Relaxed structures from a DFT study of interstitial B in YOF (R-3m)

They can include metastable forms and reference structures, such as a clean host or a free molecule. Learned potentials proposed many of the starting structures, and made any amorphous part.

A periodic cell (BF22O22Y22, charge -3), relaxed in r2SCAN:
67
Lattice="7.5924 -6.5752 0 -7.5924 -2.1917 6.2998 -1.8981 -7.6711 -6.2998" pbc="T T T"
F -0.031 -8.761 -5.611
Y 1.87 -9.864 -4.596
Y 3.74 -13.178 -4.525
Y -1.933 -9.876 -4.541
O -0.002 -10.95 -4.033
O 3.744 -10.921 -3.994
O -1.915 -7.688 -3.995
O 1.873 -7.677 -3.985
O -4.445 -9.167 -2.765
O -0.046 -13.1 -2.286
O -1.809 -9.891 -2.26
O 1.875 -9.86 -2.288
O 5.685 -9.879 -2.288
O -0.027 -6.598 -2.27
O -3.776 -6.471 -2.282
B -5.646 -9.853 -2.239
Y -3.752 -11.045 -1.756
Y 0.007 -10.962 -1.727
Y 3.78 -10.935 -1.722
Y -1.982 -7.717 -1.746
Y 1.874 -7.683 -1.714
Y 5.693 -7.684 -1.719
Y -5.712 -7.627 -1.723
Y -0.012 -4.405 -1.729
F 0.016 -8.782 -0.668
F 3.777 -8.779 -0.722
F -1.91 -5.491 -0.68
F 1.923 -5.53 -0.707
F -0.041 -2.247 -0.661
F -5.718 -12.242 -0.584
F -1.924 -12.147 -0.645
F 1.879 -12.004 -0.636
F -7.78 -8.643 -0.535
F -3.647 -8.583 -0.462
F -0.107 -11.006 0.648
F 0.07 -4.483 0.596
F -3.794 -10.964 0.686
F -5.74 -7.664 0.719
F -1.781 -7.66 0.724
F 1.88 -7.694 0.673
F 5.691 -7.682 0.665
F -3.795 -4.417 0.679
F 3.801 -4.397 0.675
F -2.005 -14.24 0.788
Y -1.932 -12.074 1.739
Y -7.626 -8.784 1.737
Y -3.824 -8.797 1.747
Y -5.704 -5.503 1.75
Y -1.894 -5.545 1.73
Y 1.876 -5.48 1.736
Y 0.006 -8.791 1.753
Y 3.808 -8.777 1.775
O 1.773 -9.965 2.175
O 3.727 -6.421 2.186
O -1.731 -3.468 2.162
O -1.926 -9.884 2.305
O -7.633 -6.594 2.294
O -3.81 -6.627 2.281
O 0.021 -6.602 2.316
O -3.802 -8.797 4.03
O -0.044 -8.797 4.017
O -5.716 -5.556 4.006
O -1.894 -5.591 4.001
Y -5.624 -3.28 4.534
Y -3.801 -6.584 4.566
Y 0.017 -6.618 4.559
F -1.904 -7.708 5.639

A periodic cell (BF22O22Y22, charge +1), relaxed in r2SCAN:
67
Lattice="7.5924 -6.5752 0 -7.5924 -2.1917 6.2998 -1.8981 -7.6711 -6.2998" pbc="T T T"
F 0.021 -8.697 -5.689
Y 1.956 -9.859 -4.569
Y 3.788 -13.173 -4.537
O 3.822 -10.974 -4.01
O 0.028 -10.908 -3.959
O 1.919 -7.695 -3.986
O 1.802 -14.216 -3.897
O -1.883 -7.833 -3.898
B -1.143 -11.611 -3.135
O -0.346 -12.669 -2.377
O -1.652 -10.41 -2.32
O 5.748 -9.892 -2.28
O -3.738 -6.577 -2.285
O 0.038 -6.57 -2.316
O -5.673 -9.899 -2.238
O 2.05 -9.83 -2.247
Y 1.976 -7.633 -1.752
Y 0.05 -4.387 -1.814
Y -3.779 -11.067 -1.735
Y 3.909 -10.966 -1.711
Y -5.547 -7.764 -1.699
Y 5.719 -7.68 -1.725
Y -1.83 -7.61 -1.703
Y 0.34 -10.805 -1.431
F -3.609 -8.858 -0.885
F 0.039 -15.09 -0.834
F 1.942 -12.17 -0.654
F -5.664 -12.105 -0.653
F 0.014 -8.715 -0.674
F 3.864 -8.748 -0.666
F -1.871 -5.538 -0.703
F 1.951 -5.501 -0.728
F 0.002 -2.183 -0.693
F -2.084 -12.25 -0.476
F 0.014 -4.422 0.456
F -5.564 -7.797 0.643
F 1.913 -7.683 0.647
F 0.034 -10.969 0.74
F -3.827 -10.898 0.693
F -1.889 -7.716 0.684
F 5.67 -7.61 0.701
F -3.787 -4.392 0.652
F 3.79 -4.42 0.722
F -1.884 -14.449 0.773
Y 1.825 -5.509 1.608
Y -0.077 -2.26 1.605
Y -1.877 -12.098 1.75
Y -7.577 -8.827 1.736
Y -3.737 -8.776 1.749
Y 3.756 -8.748 1.746
Y 0.004 -8.803 1.796
Y -5.597 -5.515 1.763
Y -1.749 -5.41 1.77
O -7.529 -6.614 2.219
O -1.87 -9.911 2.313
O 1.917 -9.881 2.293
O 0.036 -6.695 2.289
O -3.746 -6.584 2.293
O -1.991 -3.215 2.263
O -3.749 -8.773 3.99
O -5.664 -5.475 4.01
O -1.924 -5.519 3.991
O 0.02 -8.784 4.054
Y -3.771 -6.588 4.56
Y -0.045 -6.566 4.575
Y -5.672 -3.293 4.565
F -1.899 -7.651 5.614

A periodic cell (BF44O44Y44, charge +3), relaxed in r2SCAN:
133
Lattice="-1.8981 -1.0959 12.5995 -11.3886 2.1917 -6.2998 3.7962 -10.9587 -6.2998" pbc="T T T"
O -7.618 -8.761 -10.314
O -5.712 -7.676 -8.618
O -7.59 -4.405 -8.601
Y -7.554 -8.775 -8.052
Y -3.825 -8.758 -8.099
Y -5.688 -5.493 -8.045
F -1.935 -9.856 -7.062
F -7.625 -6.608 -7.016
F -3.797 -6.568 -7.008
F -9.501 -3.312 -6.982
F -3.854 -8.718 -5.696
F -5.717 -5.474 -5.651
F -1.899 -5.388 -5.664
F -7.659 -8.809 -5.637
F -0.045 -8.723 -5.628
F -9.554 -5.535 -5.641
F -7.606 -2.199 -5.628
F -9.504 1.08 -5.606
Y -2.053 -9.723 -4.842
Y -5.725 -9.868 -4.566
Y 1.934 -9.846 -4.608
Y -7.607 -6.584 -4.569
Y 0.016 -6.569 -4.575
Y -3.847 -6.541 -4.595
Y -9.499 -3.293 -4.562
Y -5.721 -3.295 -4.593
Y -7.606 -0.006 -4.585
O -5.7 -7.678 -4.035
O -1.948 -7.693 -3.985
O 1.907 -7.705 -4.009
O -7.619 -4.405 -4.031
O -3.817 -4.388 -4.034
O -9.5 -1.107 -4.018
O -5.718 -1.105 -4.027
O -1.476 -10.389 -2.623
O -5.678 -9.875 -2.269
O 1.79 -9.933 -2.258
O -7.569 -6.585 -2.289
O -3.808 -6.558 -2.301
O 0.021 -6.588 -2.298
O -9.495 -3.3 -2.295
O -5.72 -3.294 -2.326
O -1.904 -3.302 -2.297
O -11.372 -0.001 -2.294
O -7.605 0.004 -2.318
O -3.812 -0.014 -2.258
Y -5.701 -7.667 -1.758
Y -3.831 -4.384 -1.791
Y -5.735 -1.119 -1.772
Y -9.458 -7.674 -1.704
Y 1.92 -7.65 -1.746
Y -1.897 -7.501 -1.722
Y -7.596 -4.394 -1.746
Y 0.01 -4.369 -1.726
Y -9.459 -1.108 -1.744
Y -1.896 -1.107 -1.728
Y 0.201 -10.848 -1.094
F -3.49 -8.91 -0.921
F -3.816 -2.227 -0.754
F -7.571 -8.758 -0.667
F -9.462 -5.486 -0.666
F -5.692 -5.462 -0.69
F -1.874 -5.483 -0.715
F -7.632 -2.211 -0.721
F 0.01 -2.227 -0.679
F -9.506 1.096 -0.696
F -0.172 -8.762 -0.618
F -5.566 -7.711 0.602
F -3.751 -4.455 0.621
F -5.79 -1.163 0.6
F -9.505 -7.686 0.696
F -1.943 -7.628 0.713
F -7.571 -4.364 0.701
F -0.059 -4.385 0.731
F -1.884 -1.176 0.678
F -9.473 -1.093 0.709
F 0.05 -10.94 1.01
Y -3.775 -2.379 1.476
Y -7.588 -8.775 1.705
Y -3.778 -8.776 1.745
Y -9.467 -5.479 1.726
Y -5.687 -5.512 1.719
Y -7.595 -2.199 1.697
Y -0.005 -2.21 1.739
Y -1.893 -5.512 1.78
Y -11.377 -2.211 1.772
O -3.928 -0.048 1.831
Y 0.004 -8.72 1.859
O -5.702 -9.857 2.262
O -1.902 -9.853 2.316
O 1.926 -9.86 2.345
O -7.562 -6.595 2.26
O -3.801 -6.566 2.318
O -0.006 -6.573 2.335
O -9.475 -3.299 2.297
O -5.628 -3.32 2.286
O -11.366 -0.021 2.341
O -7.575 0.072 2.281
O -1.991 -3.294 2.389
B -4.483 -0.366 3.025
O -4.078 -1.522 3.659
O -3.805 -8.762 3.999
O -5.703 -5.465 4.033
O -11.371 -2.209 4.029
O -7.581 -2.181 3.975
O 0.013 -8.775 4.067
O -1.874 -5.502 4.059
Y -7.63 -0.054 4.55
Y -1.897 -9.863 4.57
Y -3.805 -6.596 4.559
Y 0.026 -6.593 4.612
Y -1.737 -3.382 4.622
Y -9.501 -3.313 4.564
Y -5.771 -3.3 4.555
Y -11.367 -0.023 4.612
F -3.775 -4.003 5.396
F -1.911 -7.671 5.627
F -7.597 -4.358 5.578
F 0.037 -4.387 5.626
F -9.45 -1.109 5.595
F -0.021 -10.981 5.652
F -1.973 -1.257 5.68
F -5.594 -1.055 5.748
F 0.006 -6.587 7.006
F -1.872 -3.353 7.036
F -5.7 -3.312 6.976
F -7.596 0.021 6.966
Y -3.794 -4.375 8.059
Y -5.733 -1.123 8.106
Y -1.848 -1.14 8.165
O -1.894 -5.504 8.615
O -3.791 -2.209 8.618
O -1.88 -1.113 10.372

A periodic cell (BF44O44Y44, charge +1), relaxed in r2SCAN:
133
Lattice="-1.8981 -1.0959 12.5995 -11.3886 2.1917 -6.2998 3.7962 -10.9587 -6.2998" pbc="T T T"
O -7.597 -8.779 -10.305
O -5.7 -7.672 -8.603
O -7.611 -4.379 -8.564
Y -3.773 -8.719 -8.053
Y -7.577 -8.76 -8.036
Y -5.711 -5.488 -8.035
F -1.893 -9.806 -7.023
F -7.605 -6.601 -6.99
F -3.788 -6.548 -6.997
F -9.547 -3.27 -6.937
F -7.612 -8.79 -5.631
F 0.002 -8.772 -5.601
F -3.801 -8.748 -5.629
F -9.491 -5.482 -5.617
F -5.709 -5.477 -5.622
F -1.884 -5.468 -5.618
F -7.609 -2.188 -5.611
F -9.512 1.103 -5.596
Y -5.696 -9.846 -4.555
Y -1.933 -9.792 -4.569
Y 1.906 -9.846 -4.568
Y -7.592 -6.567 -4.56
Y -3.802 -6.564 -4.587
Y 0.006 -6.565 -4.563
Y -9.504 -3.288 -4.55
Y -5.705 -3.282 -4.583
Y -7.594 0.018 -4.595
O -5.697 -1.077 -4.056
O -5.698 -7.663 -4.015
O 1.903 -7.685 -3.998
O -1.903 -7.645 -4.009
O -7.602 -4.379 -4.014
O -3.806 -4.379 -4.03
O -9.493 -1.077 -4.014
O -5.68 -9.854 -2.276
O -1.875 -9.85 -2.291
O 1.894 -9.887 -2.296
O -7.585 -6.57 -2.287
O -3.797 -6.57 -2.303
O 0.002 -6.575 -2.28
O -9.473 -3.282 -2.288
O -5.7 -3.268 -2.314
O -1.911 -3.281 -2.267
O -11.382 -0.049 -2.277
O -7.588 0.035 -2.323
O -3.79 0.027 -2.331
Y -3.81 -4.399 -1.769
Y -5.711 -1.053 -1.828
Y -1.885 -1.074 -1.769
Y 0.014 -10.929 -1.749
Y -9.471 -7.67 -1.721
Y -5.688 -7.661 -1.728
Y -1.898 -7.657 -1.729
Y 1.891 -7.669 -1.727
Y -7.573 -4.38 -1.73
Y -0.018 -4.384 -1.704
Y -9.421 -1.091 -1.738
F -3.837 -2.117 -0.801
F -7.583 -8.763 -0.673
F -3.784 -8.758 -0.691
F 0.011 -8.791 -0.699
F -9.464 -5.494 -0.664
F -5.691 -5.459 -0.686
F -1.898 -5.488 -0.668
F -7.591 -2.171 -0.706
F -0.004 -2.179 -0.663
F -9.488 1.099 -0.701
F -11.249 -2.211 -0.564
F -3.789 -4.298 0.568
F -5.777 -0.973 0.569
F 0.021 -10.956 0.67
F -9.493 -7.68 0.702
F -1.877 -7.669 0.68
F -5.685 -7.639 0.684
F -7.597 -4.357 0.692
F -1.929 -1.167 0.692
F -9.476 -1.059 0.712
F -0.126 -4.313 0.794
Y -3.994 -1.99 1.394
Y -3.784 -8.77 1.723
Y 0.008 -8.767 1.734
Y -7.571 -8.728 1.73
Y -7.66 -2.159 1.733
Y 0.018 -2.165 1.744
Y -9.472 -5.479 1.754
Y -1.937 -5.516 1.781
Y -5.618 -5.396 1.762
Y -11.363 -2.208 1.835
O -5.751 -3.133 2.196
O -5.682 -9.852 2.263
O -1.885 -9.86 2.277
O 1.909 -9.861 2.3
O -3.778 -6.617 2.264
O -0.001 -6.59 2.297
O -7.573 -6.549 2.288
O -9.492 -3.292 2.33
O -11.37 0.006 2.325
O -7.587 0.03 2.302
O -3.841 -0.011 2.274
O -2.133 -3.27 2.427
B -3.327 -3.57 3.155
O -3.665 -2.379 3.869
O 0.022 -8.795 4.016
O -3.785 -8.716 3.998
O -5.755 -5.486 4.022
O -7.597 -2.19 4.024
O -1.734 -5.468 4.115
O -11.388 -2.19 4.066
Y -3.77 -6.462 4.533
Y -5.701 -3.34 4.528
Y -1.907 -9.835 4.555
Y 0.065 -6.636 4.588
Y -9.483 -3.288 4.603
Y -11.374 0.013 4.586
Y -7.576 0.007 4.559
Y -1.628 -3.368 4.908
F -5.559 -1.159 5.512
F -0.003 -10.99 5.639
F -1.88 -7.674 5.624
F -7.597 -4.379 5.614
F -1.941 -1.167 5.614
F -9.485 -1.075 5.625
F -3.739 -4.334 5.735
F -7.534 -0.017 6.939
F 0.013 -6.584 7.019
F -5.702 -3.282 6.968
F -1.826 -3.299 7.104
Y -5.674 -1.092 8.006
Y -3.808 -4.397 8.069
Y -1.881 -1.073 8.072
O -1.896 -5.48 8.63
O -3.78 -2.19 8.582
O -1.888 -1.088 10.321

A periodic cell (BF44O44Y44, charge -1, atomic moments summing to 1.4 μB), relaxed in r2SCAN:
133
Lattice="-1.8981 -1.0959 12.5995 -11.3886 2.1917 -6.2998 3.7962 -10.9587 -6.2998" pbc="T T T"
O -7.595 -8.754 -10.315
O -5.7 -7.671 -8.601
O -7.599 -4.379 -8.59
Y -3.816 -8.787 -8.032
Y -7.587 -8.741 -8.039
Y -5.717 -5.482 -8.033
F -1.902 -9.874 -6.976
F -7.583 -6.576 -6.989
F -3.859 -6.614 -6.961
F -9.489 -3.286 -6.985
F 0.001 -8.857 -5.565
F -7.573 -8.763 -5.606
F -3.791 -8.78 -5.601
F -9.452 -5.498 -5.636
F -5.699 -5.473 -5.606
F -1.958 -5.512 -5.592
F -7.593 -2.189 -5.612
F -9.498 1.092 -5.621
Y -5.681 -9.869 -4.554
Y -1.887 -9.863 -4.551
Y 1.891 -9.864 -4.565
Y -7.585 -6.577 -4.563
Y 0 -6.565 -4.596
Y -9.489 -3.295 -4.559
Y -5.695 -3.278 -4.558
Y -7.603 -0.002 -4.561
Y -3.802 -6.579 -4.547
O -5.689 -7.676 -4
O -1.894 -7.67 -4.003
O 1.895 -7.666 -4.017
O -7.582 -4.388 -4.003
O -3.8 -4.38 -4.004
O -9.493 -1.099 -4.002
O -5.724 -1.085 -3.982
O -5.693 -9.865 -2.282
O -1.894 -9.848 -2.272
O 1.898 -9.845 -2.294
O -7.577 -6.584 -2.293
O -3.797 -6.576 -2.284
O 0.003 -6.572 -2.296
O -9.448 -3.302 -2.275
O -5.685 -3.287 -2.284
O -1.897 -3.288 -2.295
O -7.591 0.003 -2.283
O -3.801 -0.017 -2.285
O -11.377 0.055 -2.293
Y -0.005 -10.935 -1.724
Y -9.471 -7.693 -1.736
Y -5.692 -7.676 -1.728
Y -1.891 -7.66 -1.732
Y 1.889 -7.662 -1.74
Y -7.563 -4.391 -1.73
Y -3.787 -4.379 -1.734
Y -0.001 -4.383 -1.741
Y -9.486 -1.091 -1.735
Y -5.697 -1.096 -1.722
Y -1.904 -1.106 -1.736
F -7.601 -8.783 -0.695
F -3.798 -8.766 -0.679
F 0.005 -8.754 -0.678
F -9.426 -5.517 -0.671
F -5.687 -5.483 -0.681
F -1.897 -5.478 -0.712
F -7.578 -2.192 -0.679
F -3.796 -2.197 -0.677
F -0.003 -2.194 -0.69
F -9.491 1.102 -0.677
F -11.201 -2.027 -0.596
F -0.01 -10.957 0.697
F -9.496 -7.678 0.681
F -5.731 -7.689 0.664
F -1.899 -7.675 0.684
F -7.584 -4.372 0.693
F -3.798 -4.386 0.686
F 0.002 -4.385 0.681
F -5.694 -1.096 0.699
F -1.902 -1.066 0.667
F -9.396 -1.05 0.742
Y -7.598 -8.769 1.727
Y -3.808 -8.768 1.743
Y 0.004 -8.768 1.74
Y -9.486 -5.479 1.743
Y -5.696 -5.483 1.745
Y -1.899 -5.482 1.724
Y -11.391 -2.193 1.705
Y -0.007 -2.189 1.737
Y -7.588 -2.182 1.751
Y -3.79 -2.194 1.753
O -5.714 -9.873 2.289
O -1.903 -9.863 2.301
O 1.913 -9.868 2.291
O -7.606 -6.581 2.291
O -3.869 -6.618 2.253
O 0.073 -6.62 2.251
O -9.487 -3.283 2.295
O -5.693 -3.287 2.309
O -1.897 -3.214 2.258
O -11.38 -0.002 2.291
O -7.566 0.012 2.327
O -3.797 -0.01 2.317
O -3.838 -8.802 4.017
O 0.035 -8.803 4.013
O -5.742 -5.498 4.019
O -11.392 -2.194 4.006
O -7.605 -2.182 4.02
O -3.802 -2.15 4.033
B -1.898 -5.483 4.08
Y -1.902 -9.876 4.564
Y -3.909 -6.644 4.612
Y 0.112 -6.65 4.603
Y -9.497 -3.279 4.565
Y -5.702 -3.283 4.572
Y -1.888 -3.16 4.614
Y -11.385 -0.014 4.561
Y -7.591 0.004 4.581
O -1.891 -5.477 5.417
F 0.004 -10.962 5.602
F -7.607 -4.384 5.617
F -9.498 -1.097 5.62
F -5.702 -1.084 5.623
F -1.891 -1.022 5.636
F -1.905 -7.907 5.693
F -4.007 -4.273 5.705
F 0.065 -6.597 6.993
F -5.782 -3.239 7.041
F -1.908 -3.219 7.012
F -7.601 -0.004 6.992
Y -3.794 -4.383 8.007
Y -5.709 -1.1 8.047
Y -1.896 -1.092 8.046
O -1.897 -5.477 8.588
O -3.805 -2.187 8.592
O -1.896 -1.109 10.308

A periodic cell (BF44O44Y44, charge -3), relaxed in r2SCAN:
133
Lattice="-1.8981 -1.0959 12.5995 -11.3886 2.1917 -6.2998 3.7962 -10.9587 -6.2998" pbc="T T T"
O -7.595 -8.774 -10.305
O -5.722 -7.68 -8.567
O -7.575 -4.39 -8.612
Y -7.668 -8.808 -8.043
Y -3.829 -8.765 -8.015
Y -5.694 -5.487 -8.032
F -1.922 -9.858 -6.984
F -3.805 -6.586 -6.965
F -9.423 -3.311 -7.003
F -7.577 -6.553 -6.947
F -0.021 -8.662 -5.68
F -3.817 -8.739 -5.598
F -1.9 -5.572 -5.558
F -9.467 -5.493 -5.597
F -5.673 -5.497 -5.583
F -7.582 -2.191 -5.602
F -9.486 1.094 -5.609
F -7.473 -8.71 -5.533
Y -1.929 -9.853 -4.555
Y -7.576 -6.589 -4.554
Y -0.003 -6.583 -4.568
Y -9.483 -3.301 -4.573
Y -5.683 -3.289 -4.567
Y -7.605 -0.002 -4.551
Y -5.697 -9.857 -4.542
Y 1.865 -9.889 -4.532
Y -3.783 -6.573 -4.54
O -5.665 -7.659 -3.953
O -1.901 -7.662 -3.978
O 1.892 -7.654 -4.023
O -7.575 -4.395 -4.011
O -3.786 -4.381 -3.995
O -9.471 -1.124 -4.013
O -5.699 -1.102 -3.999
O -5.71 -9.864 -2.266
O -1.954 -9.808 -2.271
O 1.942 -9.755 -2.282
O -7.599 -6.589 -2.279
O -3.793 -6.566 -2.261
O 0.007 -6.562 -2.292
O -9.477 -3.315 -2.303
O -5.7 -3.299 -2.29
O -1.882 -3.298 -2.279
O -11.272 -0.024 -2.264
O -7.585 -0.006 -2.282
O -3.803 0.003 -2.276
Y -0.001 -10.899 -1.728
Y -9.5 -7.688 -1.724
Y -5.691 -7.678 -1.709
Y -1.895 -7.67 -1.724
Y 1.916 -7.651 -1.738
Y -7.592 -4.398 -1.735
Y -3.789 -4.379 -1.718
Y 0.013 -4.387 -1.731
Y -9.47 -1.116 -1.727
Y -5.69 -1.101 -1.721
Y -1.905 -1.104 -1.714
F -3.806 -2.203 -0.752
F -7.604 -8.774 -0.676
F -3.824 -8.756 -0.66
F -9.525 -5.516 -0.713
F -5.709 -5.492 -0.693
F -1.884 -5.489 -0.688
F -7.593 -2.216 -0.691
F 0.017 -2.212 -0.68
F -9.459 1.086 -0.652
F 0.001 -8.698 -0.644
F 0.112 -4.469 0.604
F -7.675 -4.441 0.624
F -1.878 -1.093 0.641
F -0.024 -10.931 0.735
F -9.497 -7.68 0.675
F -5.723 -7.694 0.69
F -1.915 -7.709 0.688
F -3.804 -4.421 0.653
F -9.5 -1.095 0.692
F -5.726 -1.091 0.657
Y -0.004 -8.788 1.737
Y -9.497 -5.493 1.726
Y -5.7 -5.478 1.749
Y -1.902 -5.527 1.723
Y -11.38 -2.198 1.736
Y -7.58 -2.198 1.748
Y -7.624 -8.777 1.761
Y -3.827 -8.781 1.754
Y -3.776 -2.185 1.752
Y -0.03 -2.211 1.773
O -1.736 -3.456 2.139
O -5.814 -3.363 2.167
O -3.857 0.202 2.154
O -5.739 -9.862 2.33
O -1.922 -9.866 2.3
O 1.905 -9.874 2.306
O -7.615 -6.596 2.289
O -3.813 -6.614 2.28
O 0.028 -6.612 2.279
O -9.502 -3.305 2.283
O -11.388 -0.005 2.312
O -7.624 0.006 2.295
O -2.533 -1.478 3.516
O -3.819 -8.782 4.023
O -0.012 -8.796 4.003
O -1.869 -5.565 3.989
O -5.715 -5.535 4.005
O -11.38 -2.198 4.011
O -7.637 -2.187 4.007
B -3.737 -2.171 4.048
Y -3.802 -6.558 4.55
Y -5.626 -3.262 4.536
Y -1.919 -9.862 4.576
Y 0 -6.6 4.551
Y -1.839 -3.352 4.551
Y -9.466 -3.298 4.558
Y -11.387 -0.012 4.583
Y -7.574 -0.019 4.565
F -0.015 -10.953 5.612
F -1.896 -7.651 5.595
F 0.057 -4.452 5.644
F -7.636 -4.424 5.648
F -9.508 -1.11 5.631
F -3.784 -4.599 5.746
F -5.874 -0.989 5.757
F -1.731 -0.919 5.84
F -0.004 -6.594 6.982
F -5.706 -3.3 7.016
F -1.86 -3.296 7.003
F -7.696 0.038 7.052
Y -3.788 -4.38 8.019
Y -5.696 -1.102 8.027
Y -1.907 -1.111 8.046
O -1.889 -5.476 8.584
O -3.798 -2.198 8.615
O -1.9 -1.108 10.345

A periodic cell (BF44O44Y44, charge -2, atomic moments summing to 0.7 μB), relaxed in r2SCAN:
133
Lattice="-1.8981 -1.0959 12.5995 -11.3886 2.1917 -6.2998 3.7962 -10.9587 -6.2998" pbc="T T T"
O -7.593 -8.77 -10.304
O -5.705 -7.673 -8.584
O -7.588 -4.39 -8.576
Y -7.591 -8.777 -8.023
Y -3.83 -8.781 -8.038
Y -5.685 -5.48 -8.024
F -1.979 -9.89 -6.95
F -7.57 -6.571 -6.979
F -3.812 -6.582 -6.967
F -9.49 -3.285 -6.992
F 2.055 -10.074 -6.763
F -7.49 -8.814 -5.672
F -3.796 -8.762 -5.601
F 0 -8.82 -5.624
F -9.478 -5.475 -5.63
F -5.661 -5.464 -5.612
F -1.978 -5.431 -5.55
F -7.595 -2.199 -5.627
F -9.499 1.078 -5.618
Y -5.675 -9.873 -4.57
Y -1.885 -9.87 -4.554
Y 1.902 -9.867 -4.553
Y -7.553 -6.569 -4.571
Y -3.783 -6.565 -4.552
Y 0.004 -6.575 -4.568
Y -9.494 -3.305 -4.559
Y -5.697 -3.282 -4.55
Y -7.605 -0.012 -4.573
O -9.295 -7.726 -4.126
O -5.658 -7.681 -4.004
O -1.887 -7.679 -4.002
O 1.899 -7.68 -3.994
O -7.573 -4.379 -4.012
O -3.812 -4.367 -3.971
O -9.499 -1.099 -4.017
O -5.716 -1.107 -4.014
O -5.668 -9.875 -2.299
O -1.895 -9.867 -2.279
O 1.908 -9.868 -2.258
O -7.507 -6.574 -2.281
O -3.773 -6.57 -2.283
O 0.001 -6.57 -2.278
O -9.459 -3.261 -2.302
O -5.699 -3.294 -2.277
O -1.898 -3.264 -2.277
O -3.869 -0.076 -2.261
O -11.382 0 -2.285
O -7.6 -0.016 -2.305
Y -9.362 -7.759 -1.756
Y -5.658 -7.674 -1.736
Y -1.885 -7.668 -1.72
Y 1.9 -7.671 -1.719
Y -7.604 -4.401 -1.734
Y -3.792 -4.364 -1.713
Y -0.011 -4.371 -1.727
Y -9.489 -1.109 -1.742
Y -5.718 -1.126 -1.724
Y -1.89 -1.021 -1.742
F -7.521 -8.813 -0.664
F -3.795 -8.768 -0.688
F 0 -8.761 -0.711
F -5.659 -5.475 -0.667
F -1.901 -5.468 -0.683
F -7.59 -2.2 -0.664
F -3.803 -2.214 -0.661
F 0.01 -2.193 -0.682
F -9.455 1.067 -0.701
F -9.349 -5.336 -0.545
F 0.004 -10.963 0.672
F -5.711 -7.651 0.684
F -1.907 -7.659 0.67
F -9.424 -7.64 0.704
F -3.789 -4.38 0.711
F -7.498 -4.35 0.749
F -0.007 -4.349 0.662
F -9.456 -1.109 0.689
F -5.678 -1.112 0.707
F -1.912 -1.213 0.754
Y -7.604 -8.767 1.738
Y -3.842 -8.753 1.721
Y 0 -8.797 1.725
Y -9.481 -5.488 1.73
Y -11.385 -2.207 1.726
Y -7.573 -2.201 1.747
Y -0.008 -2.206 1.734
Y -5.682 -5.467 1.757
Y -1.888 -5.503 1.764
Y -3.774 -2.205 1.758
O -2.099 -9.909 2.167
O 0.008 -6.501 2.227
O -5.735 -9.879 2.282
O -7.576 -6.571 2.318
O -3.809 -6.566 2.302
O -9.478 -3.296 2.292
O -5.667 -3.278 2.335
O -1.891 -3.316 2.334
O -11.344 -0.028 2.268
O -7.57 -0.01 2.294
O -3.788 -0.005 2.319
O -0.011 -10.189 3.603
O -3.897 -8.761 3.997
O -5.694 -5.472 4.035
O -1.913 -5.471 4.038
O -11.388 -2.22 3.994
O -7.588 -2.2 4.019
O -3.783 -2.188 4.039
B 0 -8.845 4.06
Y -2.05 -9.904 4.535
Y -3.782 -6.586 4.576
Y 0.02 -6.588 4.556
Y -9.491 -3.302 4.565
Y -5.681 -3.287 4.591
Y -1.889 -3.303 4.586
Y -11.358 -0.039 4.554
Y -7.584 -0.01 4.572
Y -3.788 -0.003 4.588
F -7.594 -4.383 5.62
F -3.799 -4.376 5.636
F 0.015 -4.354 5.638
F -9.515 -1.135 5.587
F -5.695 -1.098 5.628
F -1.882 -1.102 5.627
F -2.09 -7.633 5.756
F -7.69 -0.048 6.919
F -0.021 -6.579 7.003
F -5.7 -3.294 6.995
F -1.9 -3.298 7.001
Y -1.883 -1.088 8.047
Y -3.805 -4.367 8.06
Y -5.702 -1.078 8.066
O -1.91 -5.482 8.597
O -3.802 -2.181 8.592
O -1.808 -1.194 10.288
